Monoclinic CrNiB8 from first principles

This crystal was built from CrMnB8 (C2/m; itself made from MnB4 by substitution) by replacing Mn by Ni.

How was it computed?
We optimised the atoms and lattice with plane-wave PBEsol in Quantum ESPRESSO, keeping the symmetry. We then ran r2SCAN (VASP) on the result. For comparison we relaxed it with the machine-learned potential PET-OMat-S.

Computing times, on virtual CPUs of a shared server
Method | k-points | One run
PBEsol (Quantum ESPRESSO) | 11×11×4 | 2.5 min on 16 CPUs
r2SCAN (VASP) | 11×11×4 | not given
PET-OMat-S | n/a | under 1 s on 1 CPU
One run is the wall time to compute the 10-atom cell from scratch, at fixed geometry with those k-points, plus any analysis of its bands, orbitals and charges, which differs between methods.

A machine-learned potential finds that this structure, once disturbed, distorts and gains at least 64 meV per atom. The density of states is a broadened average over interpolated bands, and can be 20% or more from the value at the Fermi level itself. The spins were started parallel, and another order may lie lower.

What does the calculation predict?
Formation energy (eV/atom): PBEsol gives −0.041, PET-OMat-S gives −0.044
Spin moment per atom (μB): PBEsol gives 0.02, r2SCAN gives 0.13
Volume per atom (Å³): PBEsol gives 7.48, PET-OMat-S gives 7.55
Bulk modulus (GPa): PET-OMat-S gives 240
Density of states at E_F (states/eV per atom): PBEsol gives 0.45, r2SCAN gives 0.28

It has no band gap in PBEsol, and the states at the Fermi level are mainly B p and Ni d.

What is known of its stability?
At 0 K, PET-OMat-S finds it unstable, with imaginary vibration in a supercell of 40 atoms (down to 286i cm⁻¹).

Where are the atoms?
The crystal is monoclinic (C2/m). Its primitive cell in POSCAR format:
CrNiB8
1.0
-1.4801 -3.6108 0.0434
1.4801 -3.6108 0.0434
0 0.9802 6.9864
B Cr Ni
8 1 1
Direct
0.0603 0.0603 0.7238
0.269 0.269 0.9342
0.4286 0.4286 0.77
0.2274 0.2274 0.5706
0.5714 0.5714 0.23
0.7726 0.7726 0.4294
0.9397 0.9397 0.2762
0.731 0.731 0.0658
0.5 0.5 0.5
0 0 0